Relaxed structures: Zr2TiSe6

In Zr2TiSe6, one Zr atom in 6 was replaced by La or Ta. All runs used one cell of 27 atoms, in which the atoms and the lattice relaxed.

La substituting for Zr in Zr2TiSe6 (C2/m), 1 in 6, relaxed in r2SCAN+D3(BJ) (VASP):
27
Lattice="-2.3381 0 8.583 6.8594 -5.677 0.162 6.8594 5.677 0.162" pbc="T T T"
Se 1.827 0 0.362
Se 8.668 -2.099 0.637
Se 8.668 2.099 0.637
Zr 4.286 0 1.531
Zr 4.237 -3.767 1.584
Zr 4.237 3.767 1.584
Se 6.553 -3.824 2.903
Se 6.585 0 2.87
Se 6.553 3.824 2.903
Se 3.395 -1.861 3.251
Se 3.395 1.861 3.251
Se 10.227 0 3.457
Ti 5.684 -1.918 4.423
Ti 5.684 1.918 4.423
Ti 12.502 0 4.628
Se 1.108 0 5.445
Se 7.97 -2.073 5.513
Se 7.97 2.073 5.513
Se 4.694 0 5.819
Se 4.805 -3.785 6.024
Se 4.805 3.785 6.024
Zr 0.294 -1.849 7.196
Zr 0.294 1.849 7.196
La 7.126 0 7.37
Se 2.746 -1.898 8.395
Se 2.746 1.898 8.395
Se 9.723 0 8.749

La substituting for Zr in Zr2TiSe6 (C2/m), 1 in 6, relaxed in rev-vdW-DF2 (VASP):
27
Lattice="-2.3445 0 8.5549 6.8413 -5.6483 0.1515 6.8413 5.6483 0.1515" pbc="T T T"
Se 1.792 0 0.376
Se 8.618 -2.086 0.635
Se 8.618 2.086 0.635
Zr 4.271 0 1.521
Zr 4.225 -3.746 1.576
Zr 4.225 3.746 1.576
Se 6.586 0 2.838
Se 6.561 -3.806 2.869
Se 6.561 3.806 2.869
Se 3.348 -1.851 3.248
Se 3.348 1.851 3.248
Se 10.168 0 3.44
Ti 5.661 -1.911 4.395
Ti 5.661 1.911 4.395
Ti 12.462 0 4.592
Se 1.128 0 5.409
Se 7.971 -2.064 5.468
Se 7.971 2.064 5.468
Se 4.649 0 5.804
Se 4.76 -3.765 6.007
Se 4.76 3.765 6.007
Zr 0.283 -1.835 7.169
Zr 0.283 1.835 7.169
La 7.101 0 7.33
Se 2.75 -1.889 8.348
Se 2.75 1.889 8.348
Se 9.712 0 8.69

Ta substituting for Zr in Zr2TiSe6 (C2/m), 1 in 6, relaxed in r2SCAN+D3(BJ) (VASP):
27
Lattice="-2.5318 0 8.4533 6.9105 -5.513 0.019 6.9105 5.513 0.019" pbc="T T T"
Se 8.701 -1.769 0.265
Se 1.781 0 0.291
Se 8.701 1.769 0.265
Zr 4.234 -3.684 1.435
Zr 4.234 3.684 1.435
Zr 4.225 0 1.452
Se 6.574 -3.665 2.69
Se 6.567 0 2.699
Se 6.574 3.665 2.69
Se 3.33 -1.845 3.16
Se 10.239 0 3.162
Se 3.33 1.845 3.16
Ti 5.645 -1.848 4.24
Ti -1.261 0 4.234
Ti 5.645 1.848 4.24
Se 1.057 0 5.327
Se 7.964 -1.767 5.39
Se 7.964 1.767 5.39
Se 4.725 -3.675 5.805
Se 4.725 3.675 5.805
Se 4.768 0 5.872
Zr 7.063 -3.671 7.049
Ta 7.032 0 7.022
Zr 7.063 3.671 7.049
Se 9.439 0 8.135
Se 2.589 -1.84 8.175
Se 2.589 1.84 8.175

Ta substituting for Zr in Zr2TiSe6 (C2/m), 1 in 6, relaxed in rev-vdW-DF2 (VASP):
27
Lattice="-2.5253 0 8.4109 6.88 -5.482 0.015 6.88 5.482 0.015" pbc="T T T"
Se 8.632 -1.766 0.281
Se 1.74 0 0.306
Se 8.632 1.766 0.281
Zr 4.209 -3.669 1.422
Zr 4.206 0 1.443
Zr 4.209 3.669 1.422
Se 6.573 -3.64 2.659
Se 6.565 0 2.662
Se 6.573 3.64 2.659
Se 3.284 -1.832 3.161
Se 10.156 0 3.152
Se 3.284 1.832 3.161
Ti 5.617 -1.844 4.21
Ti -1.254 0 4.223
Ti 5.617 1.844 4.21
Se 7.96 -1.76 5.34
Se 1.079 0 5.282
Se 7.96 1.76 5.34
Se 4.67 -3.657 5.786
Se 4.67 3.657 5.786
Se 4.711 0 5.854
Zr 7.03 -3.647 7.015
Ta 6.994 0 6.966
Zr 7.03 3.647 7.015
Se 2.604 -1.829 8.111
Se 9.432 0 8.081
Se 2.604 1.829 8.111
